Relaxed structures: HgSe

In strained HgSe, one Se atom in 16 was replaced by P or As. All runs used one cell of 32 atoms, in which the atoms and the lattice normal to the strained plane relaxed.

HgSe (R3m), under -1.2% of biaxial strain in the (111) plane, relaxed in PBEsol (Quantum ESPRESSO):
{"group": "R3m", "cell": {"a": 4.294, "c": 10.742}, "sites": [["Hg", "3a", 0, 0, 0.0018], ["Se", "3a", 0, 0, 0.2482]]}

HgSe (R3m), under -1.2% of biaxial strain in the (111) plane, relaxed in r2SCAN+D3(BJ)-ATM (our DFT code):
{"group": "R3m", "cell": {"a": 4.294, "c": 10.818}, "sites": [["Hg", "3a", 0, 0, 0.0025], ["Se", "3a", 0, 0, 0.2475]]}

P substituting for Se in HgSe (R3m), under -1.2% of biaxial strain in the (111) plane, 1 in 16, relaxed in PBEsol (Quantum ESPRESSO):
{"group": "R3m", "cell": {"a": 17.176, "c": 10.66}, "sites": [["Hg", "3a", 0, 0, 0.2286], ["Hg", "9b", 0.0773, 0.1545, 0.9213], ["Hg", "9b", 0.165, 0.0825, 0.5849], ["Hg", "9b", 0.1678, 0.3355, 0.5831], ["Hg", "18c", 0.0855, 0.418, 0.9142], ["P", "3a", 0, 0, 0.9999], ["Se", "9b", 0, 0.5, 0.0008], ["Se", "9b", 0.0844, 0.1687, 0.6706], ["Se", "9b", 0.1636, 0.0818, 0.3359], ["Se", "18c", 0.0021, 0.2504, 0.9994]]}

P substituting for Se in HgSe (R3m), under -1.2% of biaxial strain in the (111) plane, 1 in 16, relaxed in LDA (our DFT code):
{"group": "R3m", "cell": {"a": 17.176, "c": 10.392}, "sites": [["Hg", "3a", 0, 0, 0.484], ["Hg", "9b", 0.0771, 0.1541, 0.1738], ["Hg", "9b", 0.1651, 0.0826, 0.8364], ["Hg", "9b", 0.1677, 0.3354, 0.8358], ["Hg", "18c", 0.0848, 0.4177, 0.1656], ["P", "3a", 0, 0, 0.25], ["Se", "9b", 0, 0.5, 0.2491], ["Se", "9b", 0.0841, 0.1682, 0.9187], ["Se", "9b", 0.1645, 0.0822, 0.5836], ["Se", "18c", 0.0021, 0.2504, 0.2467]]}

P substituting for Se in HgSe (R3m), under -1.2% of biaxial strain in the (111) plane, 1 in 16, relaxed in r2SCAN+D3(BJ)-ATM (our DFT code):
{"group": "R3m", "cell": {"a": 17.176, "c": 10.733}, "sites": [["Hg", "3a", 0, 0, 0.2266], ["Hg", "9b", 0.0771, 0.1543, 0.9213], ["Hg", "9b", 0.1645, 0.0823, 0.5851], ["Hg", "9b", 0.168, 0.336, 0.582], ["Hg", "18c", 0.0861, 0.4185, 0.9134], ["P", "3a", 0, 0, 0.9999], ["Se", "9b", 0, 0.5, 0.0011], ["Se", "9b", 0.0846, 0.1692, 0.6714], ["Se", "9b", 0.1632, 0.0816, 0.337], ["Se", "18c", 0.0022, 0.2508, 0.9999]]}

As substituting for Se in HgSe (R3m), under -1.2% of biaxial strain in the (111) plane, 1 in 16, relaxed in PBEsol (Quantum ESPRESSO):
{"group": "R3m", "cell": {"a": 17.176, "c": 10.718}, "sites": [["As", "3a", 0, 0, 0.0003], ["Hg", "3a", 0, 0, 0.2371], ["Hg", "9b", 0.0803, 0.1606, 0.9177], ["Hg", "9b", 0.1655, 0.0828, 0.5847], ["Hg", "9b", 0.1678, 0.3356, 0.582], ["Hg", "18c", 0.0853, 0.4182, 0.9141], ["Se", "9b", 0.0001, 0.5, 0.0013], ["Se", "9b", 0.0844, 0.1688, 0.6688], ["Se", "9b", 0.1651, 0.0825, 0.3371], ["Se", "18c", 0.0014, 0.2511, 0.0006]]}

As substituting for Se in HgSe (R3m), under -1.2% of biaxial strain in the (111) plane, 1 in 16, relaxed in r2SCAN+D3(BJ)-ATM (our DFT code):
{"group": "R3m", "cell": {"a": 17.176, "c": 10.788}, "sites": [["As", "3a", 0, 0, 0.0005], ["Hg", "3a", 0, 0, 0.2349], ["Hg", "9b", 0.0799, 0.1599, 0.9176], ["Hg", "9b", 0.1651, 0.0825, 0.5851], ["Hg", "9b", 0.1682, 0.3363, 0.5809], ["Hg", "18c", 0.086, 0.4187, 0.9132], ["Se", "9b", 0.0001, 0.5, 0.0016], ["Se", "9b", 0.0847, 0.1694, 0.6696], ["Se", "9b", 0.1647, 0.0823, 0.3384], ["Se", "18c", 0.0016, 0.2514, 0.001]]}

As substituting for Se in HgSe (R3m), under -1.2% of biaxial strain in the (111) plane, 1 in 16, relaxed in AM05 (SIESTA):
{"group": "R3m", "cell": {"a": 17.176, "c": 10.665}, "sites": [["As", "3a", 0, 0, 0.0016], ["Hg", "3a", 0, 0, 0.2399], ["Hg", "9b", 0.0802, 0.1604, 0.918], ["Hg", "9b", 0.1655, 0.0827, 0.5841], ["Hg", "9b", 0.1676, 0.3353, 0.5828], ["Hg", "18c", 0.0847, 0.418, 0.9143], ["Se", "9b", 0.0842, 0.1684, 0.6685], ["Se", "9b", 0.1656, 0.0828, 0.3362], ["Se", "9b", 0.1668, 0.3335, 0.3345], ["Se", "18c", 0.0014, 0.251, 0]]}
